BaSrAg (I4mm)

BaSrAg was built from BaSrCu (I4mm) by replacing Cu by Ag.

Method
We optimised the atoms and lattice with plane-wave r2SCAN in our DFT code, keeping the symmetry. For comparison we relaxed it with the hybrid HSE06 (our DFT code).

Computing times, on virtual CPUs of a shared AMD EPYC server
Method | k-points | One run
r2SCAN (our DFT code) | 9×9×9 | 62 s on 1 CPU
r2SCAN+rVV10 (VASP) | 9×9×9 | not given
HISS (our DFT code) | 7×7×7 | 40 s on 4 CPUs
HSE06 (our DFT code) | 7×7×7 | 42 s on 4 CPUs
One run is the wall time to compute the 3-atom cell from scratch, at fixed geometry with those k-points, plus any analysis of its bands, orbitals and charges, which differs between methods.

The plasma energy is the unscreened one, from the bands' slopes on the Fermi surface, which was sampled on a fine grid of its own, and not on the k-mesh. It is not the plasmon's energy, which is shifted by transitions between bands. Among metals that have been measured, Drude fits to optical data mostly come within 10% of such values for simple and noble metals. They are up to about 40% lower for transition metals and their compounds, and lower still for strongly correlated ones. The mean over directions is a root mean square. The resistivity is only the part that phonons cause in a perfect, ordered crystal, by the Boltzmann equation with harmonic phonons and no thermal expansion. In tests, half of 74 compounds measured 1.1 to 2 times r2SCAN's value, or 1.2 to 2.1 times PBEsol's, in part from their defects. A quarter measured more, carbides often several times as much, and a few about a third less than was computed. The mean over directions is the inverse of the mean conductivity, and is near a polycrystal's value. HSE06 tends to make a metal's bands too wide and its moments too large, so a GGA is often nearer to measurement.

Structure
data_BaSrAg
_symmetry_space_group_name_H-M 'I4mm'
_symmetry_Int_Tables_number 107
_cell_length_a 4.043
_cell_length_b 4.043
_cell_length_c 14.894
_cell_angle_alpha 90
_cell_angle_beta 90
_cell_angle_gamma 90
loop_
_atom_site_label
_atom_site_fract_x
_atom_site_fract_y
_atom_site_fract_z
Ag1 0 0 0.3638
Sr1 0 0 0.7435
Ba1 0 0 0.0018

Properties
Property | Method and value
Formation energy (eV/atom) | r2SCAN gives −0.166, HSE06 gives −0.154
Volume per atom (Å³) | r2SCAN gives 40.58, HSE06 gives 42.07
Resistivity from phonons at 300 K (mean over directions), in μΩ cm | r2SCAN gives 39.9
Drude plasma energy (mean over directions), in eV | r2SCAN gives 3.48

It has no band gap in r2SCAN. It has none in HISS or HSE06 either. mBEEF in the program VASP has no result, as its relaxation didn't settle in 14 steps.

Stability
At 0 K, r2SCAN finds no imaginary vibration in a supercell of 192 atoms.